Computed properties of Cs2CdSnBr6 (Fm-3m)

Cs2CdSnBr6 was derived from Cs2CdSnCl6 (Fm-3m) by replacing Cl by Br.

Structure relaxed by HSE06 in the program VASP. Also run on that structure: MS2 (GPAW). Relaxed separately: r2SCAN (VASP) and the machine-learned potential PET-OMat-S.

Computing times, on virtual CPUs of a shared Intel Xeon server
Method | k-points | One run
HSE06 (VASP) | 3×3×3 | not given
r2SCAN (VASP) | 4×4×4 | not given
MS2 (GPAW) | 4×4×4 | 7.1 min on 2 CPUs
r2SCANh (VASP) | 2×2×2 | not given
PET-OMat-S | n/a | under 1 s on 1 CPU
One run is the wall time to compute the 10-atom cell from scratch, at fixed geometry with those k-points, plus any analysis of its bands, orbitals and charges, which differs between methods. Semilocal runs correct the energies, forces and stresses of HSE06 (VASP) for a coarse k-mesh, and a single run's time leaves them out.

The formation energy's elemental references include the Br2 molecule.

Property | Method and value
Band gap (eV) | HSE06 gives 1.92, r2SCAN gives 1.50, MS2 gives 1.36
Formation energy (eV/atom) | HSE06 gives −1.391, r2SCAN gives −1.528, PET-OMat-S gives −1.379
Volume per atom (Å³) | HSE06 gives 37.33, r2SCAN gives 36.80, PET-OMat-S gives 38.29
Bulk modulus (GPa) | PET-OMat-S gives 22
Harmonic-mean electron mass (m_e) | r2SCAN gives 0.255
Harmonic-mean hole mass (m_e) | r2SCAN gives 0.52
Shear modulus (GPa) | PET-OMat-S gives 9
Debye temperature from elasticity (K) | PET-OMat-S gives 141
Highest TO phonon at Γ (cm⁻¹) | PET-OMat-S gives 156

In HSE06 the gap is indirect.

At 0 K, PBEsol in the program Quantum ESPRESSO finds a vibration that is very soft or unstable.

{"space_group": "Fm-3m (No. 225)", "abc_angstrom": [11.429, 11.429, 11.429], "angles": [90, 90, 90], "sites": [["Br", "24e", 0, 0, 0.2437], ["Cd", "4a", 0, 0, 0], ["Sn", "4b", 0, 0, 0.5], ["Cs", "8c", 0.25, 0.25, 0.25]]}

Cd has 6 Br at 2.78 Å; Sn has 6 Br at 2.93 Å.